Relaxed structures from a DFT study of interstitial F in HfS2 (P-3m1)

They can include metastable forms and reference structures, such as a clean host or a free molecule. Learned potentials proposed many of the starting structures, and made any amorphous part.

A periodic cell (FHf18S36, charge -1), relaxed in r2SCAN+rVV10:
55
Lattice="10.8913 0 0 5.4457 9.4321 0 0 0 11.7602" pbc="T T T"
Hf 0.003 0.004 0.776
S 3.66 2.116 1.408
S 7.243 2.117 1.405
S 5.452 5.217 1.401
S 9.085 5.248 1.395
S 12.698 5.255 1.404
S 10.898 8.37 1.409
S 10.896 2.391 1.54
S 7.515 8.243 1.541
S 14.275 8.242 1.544
F 0.002 0.002 2.934
S 2.065 1.194 4.33
S 8.826 1.192 4.333
S 5.446 7.046 4.332
S 5.444 1.068 4.464
S 3.643 4.183 4.468
S 7.255 4.188 4.475
S 10.887 4.219 4.473
S 9.096 7.317 4.469
S 12.681 7.319 4.466
Hf 0 -0.001 5.098
Hf 5.445 3.144 5.91
Hf 9.07 3.141 5.912
Hf 12.707 3.147 5.901
Hf 7.255 6.286 5.911
Hf 10.887 6.286 5.893
Hf 14.52 6.295 5.901
Hf 9.079 9.426 5.894
Hf 12.708 9.425 5.895
S 10.893 1.893 7.049
S 7.088 8.487 7.049
S 14.688 8.482 7.061
S 9.07 5.237 7.342
S 12.714 5.234 7.335
S 10.889 8.395 7.334
S 3.626 2.091 7.353
S 7.266 2.086 7.355
S 5.442 5.25 7.357
S 5.452 1.039 10.302
S 3.629 4.204 10.3
S 7.27 4.201 10.293
S 10.898 4.185 10.279
S 9.075 7.349 10.279
S 12.716 7.346 10.279
S 9.254 0.948 10.583
S 1.653 0.954 10.574
S 5.448 7.544 10.583
Hf 3.633 0.009 11.74
Hf 7.266 0.008 11.74
Hf 1.823 3.142 11.733
Hf 9.085 3.147 11.723
Hf 5.454 3.15 11.741
Hf 3.635 6.292 11.732
Hf 7.269 6.296 11.721
Hf 10.898 6.293 11.723

A periodic cell (FHf18S36, charge +1), relaxed in r2SCAN+rVV10:
55
Lattice="10.8913 0 0 5.4457 9.4321 0 0 0 11.7602" pbc="T T T"
Hf 10.878 6.366 0.009
Hf 14.556 6.413 0.016
Hf 10.802 0.287 0.266
F 11.712 1.984 1.157
S 9.022 5.345 1.322
S 7.28 2.033 1.445
S 3.771 2.186 1.385
S 5.46 5.318 1.405
S 12.697 5.268 1.41
S 14.408 8.422 1.441
S 10.909 8.474 1.357
S 7.287 8.515 1.455
S 9.308 2.162 1.799
S 1.828 0.947 4.484
S 5.494 0.94 4.483
S 3.661 4.099 4.461
S 7.314 4.083 4.464
S 10.917 4.08 4.467
S 9.112 7.246 4.453
S 5.479 7.262 4.476
S 12.74 7.256 4.478
S 9.104 0.914 4.58
Hf 1.851 3.046 5.905
Hf 5.478 3.05 5.888
Hf 9.114 3.045 5.946
Hf 3.666 6.196 5.895
Hf 7.298 6.194 5.879
Hf 10.926 6.188 5.882
Hf 9.101 9.34 5.899
Hf 5.487 9.327 5.975
Hf 12.727 9.322 5.972
S 3.669 2.004 7.333
S 5.482 5.148 7.319
S 12.737 5.144 7.327
S 9.111 5.158 7.335
S 7.277 2.015 7.361
S 10.94 2.013 7.369
S 7.314 8.267 7.353
S 10.898 8.27 7.351
S 14.555 8.259 7.38
S 7.148 4.384 10.196
S 1.775 1.118 10.328
S 9.136 1.135 10.32
S 5.472 1.158 10.267
S 10.952 4.218 10.322
S 3.663 4.29 10.255
S 12.709 7.325 10.257
S 9.076 7.424 10.285
S 5.398 7.6 10.43
Hf 8.964 3.392 11.451
Hf 12.666 9.403 11.566
Hf 3.612 0.097 11.669
Hf 1.955 3.24 11.708
Hf 5.426 3.308 11.656
Hf 7.22 6.513 11.742

A periodic cell (FHf18S36, atomic moments summing to 0.6 μB), relaxed in r2SCAN+rVV10:
55
Lattice="10.8913 0 0 5.4457 9.4321 0 0 0 11.7602" pbc="T T T"
Hf 1.999 3.222 0.016
Hf 10.884 6.345 0
Hf 14.568 6.403 0.004
Hf 10.792 0.296 0.262
F 11.759 1.945 1.249
S 9.012 5.315 1.321
S 3.798 2.163 1.418
S 5.475 5.296 1.403
S 12.702 5.269 1.426
S 10.899 8.443 1.373
S 7.295 2.031 1.456
S 14.418 8.397 1.459
S 7.275 8.486 1.452
S 9.381 2.133 1.74
S 1.821 0.961 4.483
S 5.484 0.957 4.479
S 3.647 4.12 4.455
S 7.3 4.099 4.465
S 10.911 4.101 4.464
S 5.465 7.277 4.473
S 9.104 7.26 4.455
S 12.73 7.268 4.464
S 9.094 0.931 4.565
Hf 1.843 3.063 5.899
Hf 5.461 3.066 5.885
Hf 9.105 3.057 5.934
Hf 3.65 6.214 5.89
Hf 7.283 6.21 5.878
Hf 10.923 6.207 5.881
Hf 9.095 9.356 5.9
Hf 5.472 9.341 5.966
Hf 12.719 9.329 5.954
S 3.654 2.019 7.33
S 7.266 2.024 7.342
S 5.466 5.165 7.313
S 9.104 5.173 7.325
S 12.729 5.158 7.325
S 7.301 8.287 7.347
S 10.893 8.29 7.345
S 10.931 2.027 7.36
S 14.543 8.276 7.371
S 5.468 1.131 10.246
S 7.152 4.394 10.164
S 9.113 1.119 10.302
S 10.983 4.209 10.331
S 3.664 4.262 10.268
S 12.705 7.325 10.259
S 9.084 7.43 10.289
S 1.778 1.121 10.364
S 5.394 7.596 10.415
Hf 8.976 3.389 11.422
Hf 12.668 9.404 11.597
Hf 3.625 0.079 11.702
Hf 5.465 3.263 11.661
Hf 7.212 6.489 11.728

A periodic cell (FHf36S72, atomic moments summing to 0.6 μB), relaxed in r2SCAN+rVV10:
109
Lattice="10.8913 -6.2881 -5.8801 0 12.5762 -5.8801 10.8913 6.2881 5.8801" pbc="T T T"
Hf 10.816 6.538 -11.508
S 9.072 1.153 -7.358
S 16.318 7.385 -7.352
S 18.138 10.477 -7.405
S 10.954 -2.074 -7.318
S 12.71 1.113 -7.321
S 7.243 4.305 -7.297
S 10.88 4.287 -7.294
S 14.508 4.258 -7.332
S 5.451 7.408 -7.28
S 12.663 7.393 -7.307
S 3.619 10.544 -7.316
S 7.272 10.518 -7.309
S 10.865 10.527 -7.308
S 14.499 10.534 -7.341
S 9.052 7.374 -7.189
Hf 10.881 0.093 -5.898
Hf 14.549 0.089 -5.875
Hf 9.059 3.233 -5.893
Hf 12.702 3.213 -5.891
Hf 16.342 3.221 -5.906
Hf 5.416 3.254 -5.897
Hf 14.507 6.348 -5.904
Hf 3.604 6.391 -5.874
Hf 18.149 6.363 -5.907
Hf 1.78 9.549 -5.864
Hf 5.431 9.509 -5.856
Hf 12.695 9.488 -5.888
Hf 16.316 9.451 -5.906
Hf 7.233 6.358 -5.786
Hf 10.885 6.353 -5.797
Hf 9.065 9.493 -5.815
F 11.72 -4.329 -4.702
S 9.004 -0.972 -4.597
S 12.694 -1.025 -4.486
S 10.878 2.145 -4.461
S 7.234 2.159 -4.47
S 14.522 2.156 -4.453
S 16.329 5.308 -4.474
S 14.517 8.444 -4.459
S 18.136 8.441 -4.48
S 19.862 11.535 -4.468
S 5.452 11.617 -4.46
S 12.717 11.595 -4.463
S 16.352 11.582 -4.516
S 5.397 5.303 -4.413
S 9.065 5.269 -4.392
S 12.725 5.289 -4.427
S 3.611 8.469 -4.435
S 7.234 8.472 -4.389
S 10.904 8.467 -4.4
S 1.821 11.627 -4.415
S 9.084 11.614 -4.444
S 9.356 -4.155 -4.153
S 17.979 4.333 -1.591
S 5.465 1.102 -1.472
S 9.092 1.115 -1.46
S 16.338 1.142 -1.461
S 20.005 1.101 -1.472
S 3.687 4.265 -1.473
S 7.307 4.279 -1.469
S 14.472 4.295 -1.462
S 9.087 7.418 -1.455
S 16.276 7.455 -1.469
S 7.255 10.548 -1.458
S 10.888 10.559 -1.457
S 9.072 13.684 -1.466
S 1.781 1.104 -1.422
S 12.709 1.131 -1.446
S 10.917 4.273 -1.444
S 5.447 7.398 -1.447
S 12.693 7.426 -1.443
S 14.501 10.583 -1.442
S 12.697 13.73 -1.433
S 10.883 16.991 -1.329
Hf 19.836 3.365 -0.37
Hf 18.125 -0.056 -0.173
Hf 16.213 3.289 -0.097
Hf 18.105 6.445 -0.072
Hf 14.511 0.044 -0.035
Hf 3.629 0.064 -0.041
Hf 7.271 0.052 -0.032
Hf 10.894 0.058 -0.022
Hf 1.996 3.207 -0.043
Hf 5.53 3.202 -0.046
Hf 9.101 3.211 -0.023
Hf 12.67 3.208 0.022
Hf 7.286 6.366 -0.015
Hf 10.885 6.374 0.002
Hf 14.482 6.417 0.017
Hf 9.073 9.507 -0.021
Hf 12.687 9.529 -0.009
Hf 10.884 12.651 -0.023
Hf 9.105 15.776 -0.047
S 18.196 2.04 1.44
S 3.743 2.17 1.404
S 7.295 2.153 1.407
S 10.894 2.153 1.437
S 14.562 2.164 1.409
S 5.473 5.298 1.404
S 9.084 5.301 1.422
S 12.697 5.312 1.436
S 16.334 5.304 1.383
S 7.259 8.458 1.415
S 10.882 8.464 1.427
S 14.506 8.475 1.44
S 9.062 11.602 1.413
S 12.683 11.61 1.434
S 10.866 14.742 1.426

A periodic cell (FHf36S72, charge -1), relaxed in r2SCAN+rVV10:
109
Lattice="10.8913 -6.2881 -5.8801 0 12.5762 -5.8801 10.8913 6.2881 5.8801" pbc="T T T"
Hf 10.891 6.286 -10.975
F 10.891 6.287 -8.821
S 10.891 3.901 -7.445
S 8.823 7.48 -7.447
S 12.959 7.48 -7.446
S 10.892 -2.103 -7.311
S 9.063 1.012 -7.322
S 12.719 1.012 -7.321
S 7.221 4.169 -7.322
S 14.562 4.169 -7.322
S 5.409 7.342 -7.322
S 16.374 7.341 -7.321
S 3.625 10.483 -7.31
S 7.237 10.508 -7.322
S 10.891 10.524 -7.324
S 14.545 10.508 -7.322
S 18.158 10.482 -7.31
Hf 10.891 6.288 -6.666
Hf 9.065 -3.142 -5.872
Hf 7.265 0 -5.88
Hf 10.89 -0.002 -5.879
Hf 9.063 3.14 -5.888
Hf 12.719 3.141 -5.889
Hf 3.633 6.29 -5.88
Hf 7.252 6.278 -5.888
Hf 14.53 6.278 -5.888
Hf 18.15 6.29 -5.88
Hf 1.811 9.42 -5.871
Hf 5.445 9.431 -5.879
Hf 9.08 9.443 -5.89
Hf 12.703 9.443 -5.889
Hf 16.336 9.431 -5.879
Hf 14.524 12.573 -5.881
S 9.233 5.33 -4.727
S 12.549 5.331 -4.726
S 10.892 8.201 -4.727
S 10.891 2.102 -4.451
S 9.062 -1.015 -4.438
S 12.719 -1.014 -4.438
S 7.258 2.098 -4.444
S 14.525 2.097 -4.446
S 5.447 5.236 -4.443
S 16.335 5.236 -4.445
S 3.653 8.355 -4.438
S 7.267 8.38 -4.45
S 14.515 8.38 -4.449
S 18.129 8.355 -4.438
S 5.482 11.521 -4.438
S 9.079 11.528 -4.447
S 12.703 11.528 -4.446
S 16.3 11.522 -4.438
S 10.892 -3.902 -4.315
S 2.068 11.383 -4.314
S 19.715 11.382 -4.314
S 5.443 1.051 -1.437
S 9.08 1.059 -1.431
S 12.702 1.059 -1.432
S 16.339 1.051 -1.436
S 3.633 4.188 -1.437
S 7.272 4.199 -1.445
S 10.891 4.198 -1.44
S 14.51 4.198 -1.445
S 18.15 4.188 -1.435
S 5.458 7.334 -1.431
S 9.083 7.332 -1.439
S 12.7 7.332 -1.44
S 16.324 7.334 -1.43
S 7.269 10.47 -1.431
S 10.891 10.467 -1.444
S 14.514 10.469 -1.43
S 9.08 13.623 -1.434
S 12.703 13.623 -1.434
S 1.658 0.957 -1.154
S 20.125 0.956 -1.154
S 10.891 16.951 -1.154
Hf 3.639 0.009 0.008
Hf 7.257 -0.003 -0.001
Hf 10.891 0.011 -0.003
Hf 18.144 0.009 0.008
Hf 1.828 3.146 0.008
Hf 5.456 3.149 -0.001
Hf 9.08 3.148 -0.001
Hf 12.703 3.149 -0.001
Hf 16.325 3.15 0
Hf 3.627 6.286 -0.001
Hf 7.267 6.288 -0.001
Hf 10.892 6.287 0.001
Hf 14.515 6.287 -0.001
Hf 5.457 9.426 -0.001
Hf 9.078 9.427 0
Hf 12.703 9.426 0
Hf 16.327 9.426 0
Hf 10.892 12.564 0.002
Hf 9.081 15.708 0.009
S 3.67 2.119 1.441
S 7.269 2.106 1.429
S 10.891 2.107 1.443
S 14.513 2.105 1.43
S 18.112 2.119 1.441
S 5.459 5.241 1.429
S 9.082 5.242 1.439
S 12.701 5.242 1.439
S 16.324 5.242 1.43
S 7.272 8.377 1.444
S 10.891 8.377 1.439
S 14.511 8.377 1.444
S 9.081 11.516 1.431
S 12.703 11.515 1.43
S 10.892 14.626 1.443

A periodic cell (FHf36S72, charge +1), relaxed in r2SCAN+rVV10:
109
Lattice="10.8913 -6.2881 -5.8801 0 12.5762 -5.8801 10.8913 6.2881 5.8801" pbc="T T T"
S 9.072 1.163 -7.367
S 16.312 7.395 -7.354
S 18.135 10.487 -7.412
S 10.941 -2.063 -7.336
S 12.703 1.121 -7.331
S 7.243 4.309 -7.299
S 10.879 4.293 -7.299
S 14.502 4.261 -7.334
S 5.451 7.415 -7.282
S 12.659 7.399 -7.304
S 7.268 10.524 -7.31
S 10.859 10.532 -7.314
S 14.498 10.548 -7.349
S 3.618 10.56 -7.322
S 9.051 7.377 -7.184
Hf 10.877 0.098 -5.906
Hf 14.538 0.101 -5.882
Hf 9.06 3.242 -5.899
Hf 12.695 3.218 -5.898
Hf 16.336 3.23 -5.908
Hf 5.413 3.263 -5.906
Hf 3.601 6.404 -5.885
Hf 14.504 6.354 -5.909
Hf 18.145 6.371 -5.913
Hf 5.423 9.521 -5.862
Hf 12.694 9.505 -5.896
Hf 16.312 9.467 -5.913
Hf 1.778 9.569 -5.875
Hf 7.23 6.366 -5.788
Hf 10.882 6.357 -5.798
Hf 9.06 9.504 -5.818
Hf 10.812 -6.028 -5.643
F 11.699 -4.303 -4.747
S 9.001 -0.96 -4.6
S 12.691 -1.014 -4.498
S 7.23 2.18 -4.478
S 10.874 2.154 -4.466
S 14.516 2.168 -4.46
S 16.325 5.316 -4.479
S 14.515 8.456 -4.471
S 18.136 8.457 -4.494
S 5.442 11.633 -4.473
S 9.075 11.63 -4.45
S 12.716 11.615 -4.472
S 16.347 11.601 -4.527
S 19.856 11.552 -4.48
S 5.39 5.314 -4.423
S 9.063 5.278 -4.395
S 12.723 5.294 -4.433
S 3.601 8.484 -4.446
S 7.227 8.482 -4.397
S 10.906 8.477 -4.41
S 1.819 11.65 -4.427
S 9.337 -4.144 -4.139
S 17.986 4.344 -1.591
S 5.463 1.119 -1.483
S 9.087 1.12 -1.464
S 12.699 1.139 -1.452
S 20.004 1.113 -1.483
S 16.333 1.159 -1.47
S 3.692 4.283 -1.49
S 7.302 4.285 -1.476
S 14.472 4.304 -1.473
S 5.438 7.409 -1.452
S 9.079 7.419 -1.455
S 16.275 7.462 -1.476
S 7.248 10.551 -1.462
S 10.882 10.571 -1.459
S 9.07 13.695 -1.476
S 1.778 1.108 -1.445
S 10.911 4.277 -1.447
S 12.691 7.428 -1.446
S 14.498 10.591 -1.449
S 12.693 13.748 -1.44
S 10.879 17.001 -1.341
Hf 19.836 3.369 -0.363
Hf 18.12 -0.038 -0.188
Hf 3.624 0.088 -0.057
Hf 1.984 3.224 -0.078
Hf 5.514 3.216 -0.052
Hf 16.213 3.31 -0.108
Hf 18.107 6.458 -0.078
Hf 9.102 15.793 -0.057
Hf 7.26 0.063 -0.042
Hf 10.887 0.064 -0.032
Hf 14.508 0.06 -0.047
Hf 9.085 3.22 -0.033
Hf 12.663 3.219 0.015
Hf 7.27 6.374 -0.02
Hf 10.879 6.379 -0.004
Hf 14.481 6.424 0.009
Hf 9.066 9.517 -0.027
Hf 12.683 9.54 -0.018
Hf 10.884 12.671 -0.03
S 18.188 2.045 1.437
S 3.729 2.19 1.391
S 7.286 2.167 1.398
S 10.888 2.166 1.427
S 14.562 2.184 1.393
S 5.459 5.313 1.4
S 9.074 5.312 1.413
S 12.696 5.326 1.428
S 16.332 5.321 1.378
S 7.255 8.467 1.409
S 10.879 8.477 1.415
S 14.502 8.484 1.428
S 9.065 11.614 1.403
S 12.681 11.621 1.422
S 10.866 14.762 1.415

A periodic cell (FHf18S36, charge -1), relaxed in r2SCAN+rVV10:
55
Lattice="10.8913 0 0 5.4457 9.4321 0 0 0 11.7602" pbc="T T T"
Hf 5.412 3.105 0.581
S 10.86 2.044 1.311
S 9.054 5.209 1.324
S 12.664 5.209 1.322
S 10.861 8.335 1.322
S 14.494 8.349 1.302
S 7.216 8.353 1.309
S 3.313 1.895 1.401
S 7.507 1.901 1.403
S 5.416 5.522 1.405
F 5.397 3.09 2.527
S 5.422 0.937 4.423
S 1.786 1.002 4.439
S 9.054 1.001 4.439
S 3.547 4.185 4.422
S 7.294 4.185 4.418
S 10.866 4.152 4.435
S 5.42 7.3 4.442
S 9.051 7.294 4.437
S 12.683 7.293 4.44
Hf 5.422 3.103 5.723
Hf 1.792 3.099 5.872
Hf 9.051 3.099 5.871
Hf 3.605 6.244 5.88
Hf 7.234 6.245 5.876
Hf 10.863 6.245 5.867
Hf 9.05 9.393 5.876
Hf 12.681 9.39 5.878
Hf 16.31 9.39 5.858
S 3.642 2.076 7.26
S 7.199 2.076 7.258
S 10.865 2.055 7.296
S 5.421 5.153 7.26
S 9.051 5.196 7.309
S 12.678 5.196 7.309
S 7.235 8.34 7.298
S 10.865 8.34 7.31
S 14.497 8.341 7.301
S 1.775 1.005 10.17
S 9.049 1.008 10.174
S 10.859 4.159 10.207
S 5.413 7.303 10.175
S 9.049 7.297 10.206
S 12.665 7.294 10.204
S 5.411 1.177 10.441
S 3.741 4.068 10.44
S 7.09 4.073 10.43
Hf 9.042 3.106 11.631
Hf 12.673 3.103 11.628
Hf 7.227 6.248 11.628
Hf 14.499 6.253 11.625
Hf 9.037 9.395 11.627
Hf 12.684 9.401 11.623
Hf 16.308 9.397 11.634
Hf 10.863 6.254 11.674

A periodic cell (FHf18S36, charge -1), relaxed in r2SCAN+rVV10:
55
Lattice="10.8913 0 0 5.4457 9.4321 0 0 0 11.7602" pbc="T T T"
Hf 3.611 0.03 0.102
Hf 10.867 0.032 0.098
Hf 5.41 3.17 0.114
Hf 9.056 3.18 0.099
Hf 12.671 3.175 0.103
Hf 7.234 6.317 0.058
Hf 10.867 6.325 0.104
Hf 14.483 6.316 0.104
S 7.241 1.951 1.276
S 11.012 8.497 1.296
S 14.344 8.506 1.277
S 5.43 5.275 1.526
S 9.048 5.271 1.525
S 7.235 8.413 1.524
S 3.597 2.125 1.56
S 10.867 2.126 1.558
S 12.681 5.27 1.559
S 1.772 1.042 4.447
S 3.586 4.194 4.435
S 7.219 4.188 4.424
S 10.848 4.194 4.44
S 5.403 7.338 4.429
S 9.031 7.335 4.44
S 5.472 1.006 4.527
S 8.968 1.007 4.519
S 12.665 7.411 4.527
Hf 3.587 0.004 5.875
Hf 5.402 3.144 5.854
Hf 9.034 3.136 5.859
Hf 12.665 3.145 5.884
Hf 7.213 6.28 5.877
Hf 10.853 6.28 5.869
Hf 14.482 6.286 5.861
Hf 16.288 9.43 5.869
Hf 12.664 9.427 6.147
S 3.58 2.107 7.301
S 10.855 2.1 7.298
S 7.216 2.208 7.34
S 5.398 5.233 7.305
S 9.029 5.238 7.303
S 12.67 5.229 7.303
S 7.217 8.376 7.306
S 10.756 8.325 7.353
S 14.573 8.324 7.352
F 7.234 0.027 9.159
S 5.142 1.239 10.323
S 9.327 1.24 10.318
S 12.678 7.042 10.32
S 1.791 1.096 10.422
S 3.598 4.215 10.434
S 7.232 4.237 10.411
S 10.878 4.216 10.42
S 5.433 7.356 10.409
S 9.041 7.358 10.408
Hf 7.232 0.032 11.121

A periodic cell (FHf18S36, charge +1), relaxed in r2SCAN+rVV10:
55
Lattice="10.8913 0 0 5.4457 9.4321 0 0 0 11.7602" pbc="T T T"
Hf 7.31 6.16 0.014
Hf 5.384 9.242 0.039
Hf 9.08 9.387 0.047
Hf 9.308 3.036 0.277
F 10.251 1.373 1.28
S 3.685 2.103 1.304
S 12.575 5.136 1.44
S 5.439 5.156 1.387
S 14.452 8.147 1.407
S 7.249 8.341 1.44
S 10.905 8.295 1.375
S 7.283 1.988 1.453
S 9.103 5.286 1.458
S 11.612 3.323 1.735
S 5.388 1.061 4.449
S 1.748 1.076 4.457
S 9.021 1.08 4.47
S 3.555 4.199 4.459
S 7.217 4.199 4.472
S 9.029 7.344 4.476
S 12.634 7.343 4.474
S 5.388 7.35 4.454
S 10.806 4.23 4.564
Hf 3.57 0.018 5.881
Hf 7.206 0.017 5.889
Hf 10.83 0.014 5.892
Hf 5.387 3.157 5.88
Hf 12.647 3.155 5.931
Hf 7.201 6.303 5.893
Hf 14.465 6.303 5.887
Hf 9.004 3.151 5.961
Hf 10.829 6.317 5.959
S 3.579 2.102 7.333
S 7.177 2.1 7.346
S 5.386 5.248 7.321
S 7.201 8.403 7.325
S 10.831 8.427 7.344
S 14.463 8.396 7.326
S 10.837 2.091 7.356
S 8.995 5.265 7.366
S 12.668 5.257 7.353
S 3.807 4.171 10.156
S 5.47 0.965 10.291
S 10.857 4.093 10.292
S 12.724 7.233 10.278
S 5.463 7.258 10.281
S 9.012 7.323 10.275
S 1.731 0.929 10.353
S 9.134 1.02 10.37
S 7.467 4.081 10.42
Hf 2.019 3.103 11.394
Hf 3.738 6.205 11.625
Hf 10.825 6.285 11.582
Hf 5.596 3.053 11.706
Hf 12.72 9.365 11.694

A periodic cell (FHf36S72, charge +1), relaxed in r2SCAN+rVV10:
109
Lattice="10.8913 -6.2881 -5.8801 0 12.5762 -5.8801 10.8913 6.2881 5.8801" pbc="T T T"
S 10.907 -2.187 -7.37
S 9.076 1.031 -7.415
S 12.783 0.964 -7.353
S 7.309 4.155 -7.357
S 10.944 4.151 -7.353
S 16.377 7.262 -7.36
S 18.191 10.415 -7.364
S 14.591 4.123 -7.339
S 5.501 7.292 -7.338
S 9.143 7.317 -7.315
S 12.753 7.309 -7.325
S 3.677 10.421 -7.327
S 7.341 10.415 -7.304
S 14.543 10.424 -7.32
S 10.927 10.451 -7.198
Hf 10.854 0.014 -6.073
Hf 9.105 3.12 -5.914
Hf 12.75 3.098 -5.931
Hf 7.317 6.243 -5.915
Hf 10.947 6.238 -5.902
Hf 14.565 6.231 -5.921
Hf 1.876 9.337 -5.886
Hf 5.503 9.379 -5.9
Hf 16.378 9.367 -5.93
Hf 3.709 12.515 -5.902
Hf 7.339 12.516 -5.904
Hf 14.588 12.525 -5.872
Hf 9.129 9.376 -5.807
Hf 12.763 9.381 -5.828
Hf 10.964 12.534 -5.8
Hf 9.325 -3.24 -5.639
F 10.35 -4.879 -4.703
S 12.627 -1.102 -4.462
S 9.139 -0.992 -4.48
S 7.315 2.049 -4.495
S 10.938 2.019 -4.532
S 14.566 1.985 -4.498
S 5.506 5.186 -4.486
S 9.13 5.184 -4.474
S 12.764 5.162 -4.48
S 16.385 5.185 -4.46
S 3.682 8.324 -4.463
S 14.595 8.305 -4.46
S 18.183 8.294 -4.488
S 16.41 11.448 -4.481
S 19.971 11.36 -4.485
S 1.844 11.493 -4.49
S 5.492 11.488 -4.468
S 7.288 8.313 -4.438
S 10.953 8.298 -4.417
S 9.106 11.493 -4.405
S 12.796 11.476 -4.405
S 11.682 -2.915 -4.162
S 3.837 4.239 -1.607
S 5.53 0.97 -1.488
S 16.396 0.992 -1.451
S 10.987 4.13 -1.455
S 7.392 4.157 -1.483
S 5.556 7.3 -1.482
S 9.152 7.275 -1.461
S 12.776 7.274 -1.47
S 16.386 7.281 -1.481
S 7.311 10.394 -1.459
S 10.949 10.408 -1.463
S 14.577 10.429 -1.47
S 9.126 13.517 -1.484
S 12.758 13.569 -1.46
S 10.922 16.657 -1.476
S 1.798 0.958 -1.442
S 9.176 0.977 -1.425
S 12.758 0.978 -1.417
S 20.037 1.024 -1.431
S 14.616 4.118 -1.446
S 18.347 4.058 -1.343
Hf 2.062 3.126 -0.383
Hf 18.209 -0.057 -0.052
Hf 5.602 3.076 -0.086
Hf 18.187 6.203 -0.058
Hf 3.827 6.295 -0.13
Hf 9.087 15.598 -0.056
Hf 9.183 3.085 -0.03
Hf 12.809 3.081 -0.011
Hf 16.457 3.082 -0.002
Hf 7.391 6.231 -0.001
Hf 10.984 6.23 -0.028
Hf 14.592 6.225 -0.037
Hf 5.523 9.412 0.011
Hf 9.145 9.365 -0.016
Hf 12.772 9.37 -0.036
Hf 16.397 9.369 -0.039
Hf 7.307 12.506 -0.044
Hf 10.948 12.497 -0.027
Hf 14.581 12.508 -0.035
Hf 10.858 18.654 -0.045
S 3.731 2.099 1.271
S 14.606 2.041 1.43
S 7.331 2.057 1.396
S 5.498 5.186 1.362
S 9.161 5.181 1.421
S 12.785 5.188 1.413
S 16.408 5.192 1.411
S 7.327 8.322 1.423
S 10.962 8.323 1.406
S 14.587 8.325 1.399
S 9.124 11.463 1.401
S 12.769 11.461 1.402
S 10.929 14.592 1.397
S 18.235 2.01 1.457
S 10.969 2.075 1.451

A periodic cell (FHf18S36, charge +1), relaxed in r2SCAN+rVV10:
55
Lattice="10.8913 0 0 5.4457 9.4321 0 0 0 11.7602" pbc="T T T"
Hf 12.796 9.395 0.009
Hf 7.255 6.282 0.093
Hf 3.693 0.037 0.312
Hf 5.419 3.072 0.328
F 3.342 2.216 0.529
S 11.032 2.158 1.288
S 12.71 5.085 1.28
S 9.117 5.215 1.443
S 14.569 8.347 1.413
S 7.444 2.043 1.509
S 5.405 5.262 1.539
S 11.015 8.248 1.495
S 7.215 8.409 1.528
S 4.381 1.666 2.483
S 5.308 1.142 4.271
S 1.736 1.101 4.427
S 9.019 1.092 4.384
S 3.547 4.213 4.435
S 7.172 4.209 4.414
S 10.821 4.221 4.415
S 12.642 7.349 4.375
S 5.372 7.374 4.393
S 9.001 7.389 4.401
Hf 10.831 0.04 5.814
Hf 9.008 3.184 5.846
Hf 7.191 6.313 5.794
Hf 10.812 6.317 5.83
Hf 14.447 6.307 5.798
Hf 12.754 9.396 5.819
Hf 3.476 0.001 5.892
Hf 12.618 3.184 5.891
Hf 5.36 3.255 5.918
S 7.148 2.073 7.216
S 10.839 8.486 7.199
S 3.573 2.113 7.284
S 10.798 2.114 7.287
S 5.37 5.316 7.281
S 8.993 5.285 7.266
S 12.629 5.3 7.276
S 7.162 8.402 7.279
S 14.448 8.415 7.266
S 10.752 4.264 10.138
S 1.856 0.924 10.273
S 9.074 1.04 10.299
S 3.777 4.189 10.304
S 5.509 7.291 10.339
S 12.722 7.339 10.303
S 5.421 1.06 10.539
S 7.143 4.136 10.485
S 9.059 7.447 10.473
Hf 12.565 3.227 11.331
Hf 0.055 0.017 11.707
Hf 9.045 3.14 11.746
Hf 3.642 6.25 11.71
Hf 10.882 6.308 11.744

A periodic cell (FHf18S36, charge +1), relaxed in HSE06:
55
Lattice="10.8913 0 0 5.4457 9.4321 0 0 0 11.7602" pbc="T T T"
Hf 1.968 3.232 0
Hf 10.879 6.359 0.022
Hf 14.566 6.407 0.022
Hf 10.804 0.286 0.297
F 11.73 1.985 1.236
S 9.017 5.312 1.314
S 7.311 2.017 1.44
S 3.804 2.175 1.408
S 5.472 5.307 1.411
S 12.706 5.278 1.432
S 10.914 8.469 1.367
S 14.396 8.415 1.454
S 7.292 8.502 1.47
S 9.339 2.147 1.764
S 3.655 4.105 4.446
S 9.103 7.252 4.442
S 5.489 0.949 4.468
S 1.82 0.954 4.478
S 7.304 4.089 4.45
S 10.906 4.09 4.455
S 5.471 7.273 4.469
S 12.732 7.269 4.469
S 9.096 0.925 4.563
Hf 1.843 3.058 5.891
Hf 5.471 3.056 5.878
Hf 9.104 3.055 5.934
Hf 3.657 6.2 5.884
Hf 7.29 6.197 5.871
Hf 10.919 6.197 5.873
Hf 9.1 9.348 5.889
Hf 5.477 9.337 5.971
Hf 12.718 9.333 5.965
S 3.66 2.014 7.324
S 5.473 5.153 7.312
S 9.105 5.166 7.33
S 12.729 5.155 7.32
S 7.31 8.274 7.344
S 10.891 8.276 7.345
S 7.269 2.026 7.355
S 10.932 2.027 7.36
S 14.543 8.266 7.372
S 7.139 4.389 10.18
S 5.466 1.15 10.27
S 9.141 1.113 10.31
S 10.982 4.209 10.331
S 3.658 4.278 10.273
S 12.712 7.302 10.262
S 9.086 7.419 10.291
S 1.757 1.119 10.368
S 5.401 7.61 10.443
Hf 8.972 3.383 11.408
Hf 12.678 9.393 11.56
Hf 3.62 0.087 11.689
Hf 5.437 3.299 11.654
Hf 7.223 6.505 11.744
